Orthorhombic Ag2PbSiS4 from first principles

This crystal was modelled from Ag2PbGeS4 (I-4; itself made from CuGaS2 by substitution) by rearranging the Ge and Ag atoms into a pattern of space group Aem2, then replacing Ge by Si.

VASP relaxed the cell in PBEsol, with PBE PAW potentials (Si, S, Ag, Pb_d), a 500 eV cutoff, Gaussian smearing of 0.1 eV. That geometry also served for r2SCAN (VASP). A copy was also relaxed with the machine-learned potential MACE-MPA-0.

Computing times, on virtual CPUs of a shared server
Method | k-points | One run
PBEsol (VASP) | 5×5×4 | 3.8 min on 4 CPUs
r2SCAN (VASP) | 5×5×4 | 2 min on 16 CPUs
MACE-MPA-0 | n/a | under 1 s on 1 CPU
One run is the wall time to compute the 16-atom cell from scratch, at fixed geometry with those k-points, plus any analysis of its bands, orbitals and charges, which differs between methods.

A machine-learned potential finds that this structure, once disturbed, distorts and gains at least 54 meV per atom. Spin-orbit coupling is left out of the properties listed below, though the crystal holds Pb. The formation energy's elemental references include the S8 molecule.

The crystal is orthorhombic (Aem2). Its primitive cell in extended XYZ format, in Å:
16
Lattice="-2.5542 2.5542 7.1796 2.5542 -2.5542 7.1796 4.9287 4.9287 0" pbc="T T T"
S 1.161 1.215 8.751
S 3.502 3.556 1.572
S 1.182 3.736 5.007
S 6.035 3.481 6.43
S 1.215 1.161 1.572
S 3.556 3.502 8.751
S 3.61 6.165 6.43
S 3.535 0.981 5.007
Si 4.823 4.823 7.715
Si 4.823 4.823 0.535
Ag 2.359 2.359 13.93
Ag 2.631 0.077 10.381
Ag 2.086 4.64 10.381
Ag 2.359 2.359 6.75
Pb 1.969 -0.585 3.651
Pb 2.748 5.302 3.651

Si has 4 S at 2.10 to 2.22 Å.

At 0 K, MACE-MPA-0 finds a vibration that is very soft or unstable.

Method | Band gap (eV) | Formation energy (eV/atom) | Volume per atom (Å³)
PBEsol | 0.27 | −0.305 | 22.60
MACE-MPA-0 | n/a | −0.303 | 24.62
r2SCAN | 0.53 | n/a | n/a